Orthorhombic Ba10InAl10Sb from first principles

Ba10InAl10Sb was built from Ba10InAl10Bi (Pmm2; itself made from Ba5Ga5Sn by substitution) by replacing Bi by Sb.

The geometry is from r2SCAN (our DFT code, 500 eV cutoff) under symmetry constraints. Values from PBEsol (our DFT code) and the machine-learned potential MACE-MPA-0 follow a separate relaxation.

Computing times, on virtual CPUs of a shared Intel Xeon (Granite Rapids) server
Method | k-points | One run
r2SCAN (our DFT code) | 6×3×3 | 1.8 min on 2 CPUs
r2SCAN (VASP) | 6×3×3 | not given
PBEsol (our DFT code) | 6×3×3 | 2 min on 1 CPU
r2SCAN+SOC (our DFT code) | 6×3×3 | 10 min on 6 CPUs
MACE-MPA-0 | n/a | under 1 s on 1 CPU
One run is the wall time to compute the 22-atom cell from scratch, at fixed geometry with those k-points, plus any analysis of its bands, orbitals and charges, which differs between methods.

The density of states is a broadened average over interpolated bands, and can be 20% or more from the value at the Fermi level itself.

The crystal is orthorhombic (Pmm2). Its primitive cell in fractional coordinates:
a, b, c = 6.062, 11.251, 10.525 Å; α, β, γ = 90°, 90°, 90°
Al 0.266 0.5 0.7538
Al 0.734 0.5 0.7538
Al 0.5 0.5 0.9875
Al 0 0.6764 0.6667
Al 0 0.3236 0.6667
Al 0.767 0.5 0.2584
Al 0.233 0.5 0.2584
Al 0 0.5 0.4903
Al 0.5 0.6739 0.1669
Al 0.5 0.3261 0.1669
In 0 0 0.9977
Ba 0 0.6696 0.9994
Ba 0.5 0.7953 0.8366
Ba 0.5 0.2047 0.8366
Ba 0 0 0.6651
Ba 0 0.3304 0.9994
Ba 0.5 0.6745 0.501
Ba 0 0.7927 0.3311
Ba 0 0.2073 0.3311
Ba 0.5 0 0.1659
Ba 0.5 0.3255 0.501
Sb 0.5 0 0.4989

Formation energy (eV/atom): r2SCAN gives −0.454, PBEsol gives −0.389, MACE-MPA-0 gives −0.354
Volume per atom (Å³): r2SCAN gives 32.63, PBEsol gives 31.02, MACE-MPA-0 gives 32.56
Bulk modulus (GPa): MACE-MPA-0 gives 30
Density of states within 0.4 eV of E_F (states/eV per atom): r2SCAN gives 0.45, PBEsol gives 0.53

It has no band gap in r2SCAN, and the states at the Fermi level are mainly Ba d, Al p and In p.

At 0 K, MACE-MPA-0 finds no imaginary vibration in a supercell of 44 atoms.